Orthorhombic Ge2PBr from first principles

Ge2PBr was built from Ge2PCl (Pmc21; itself made from GeS by substitution) by replacing Cl by Br.

Method
The geometry is from rev-vdW-DF2 (VASP, 520 eV cutoff) under symmetry constraints. Values from LDA (GPAW) follow a separate relaxation.

Computing times, on virtual CPUs of a shared server
Method | k-points | One run
rev-vdW-DF2 (VASP) | 11×9×4 | not given
LDA (GPAW) | 11×9×4 | 3.3 min on 2 CPUs
r2SCAN (GPAW) | 11×9×4 | 3.2 min on 8 CPUs
One run is the wall time to compute the 8-atom cell from scratch, at fixed geometry with those k-points, plus any analysis of its bands, orbitals and charges, which differs between methods.

The density of states is a broadened average over interpolated bands, and can be 20% or more from the value at the Fermi level itself. The orbitals' densities at the program's own Fermi level add up to more than the rev-vdW-DF2 density of states. Two such values in three are over 10% too low, and some by half. The formation energy's elemental references include the Br2 molecule and orthorhombic P.

Structure
The crystal is orthorhombic, Pmc21 (No. 26), with a = 3.752 Å, b = 4.504 Å, c = 11.027 Å. Its sites are P 2a (0, 0.222, 0.6367); Br 2b (1/2, 0.253, 0.3352); Ge 2a (0, 0.105, 0.9627), 2b (1/2, 0.489, 0.0654).

Stability
At 0 K, local-orbital LDA in the program CP2K finds no imaginary vibration at the zone centre.

Properties
Method | Formation energy (eV/atom) | Volume per atom (Å³) | Density of states at E_F (states/eV per atom)
rev-vdW-DF2 | −0.102 | 23.29 | 0.06
LDA | −0.118 | 21.45 | 0.06

It has no band gap in rev-vdW-DF2.